Relaxed structures: Li2CuTlAs2

In Li2CuTlAs2 at 10 GPa, every Tl atom was replaced by Ga or In. Each began in the structure of Li2CuTlAs2, and the atoms and the lattice relaxed at 10 GPa within its symmetry.

Li2CuGaAs2 (R3m), at 10 GPa, relaxed in PBEsol (VASP):
{"group": "R3m", "cell": {"a": 3.967, "c": 19.431}, "sites": [["As", "3a", 0, 0, 0.0013], ["As", "3a", 0, 0, 0.4961], ["Cu", "3a", 0, 0, 0.371], ["Ga", "3a", 0, 0, 0.8802], ["Li", "3a", 0, 0, 0.1189], ["Li", "3a", 0, 0, 0.6325]]}
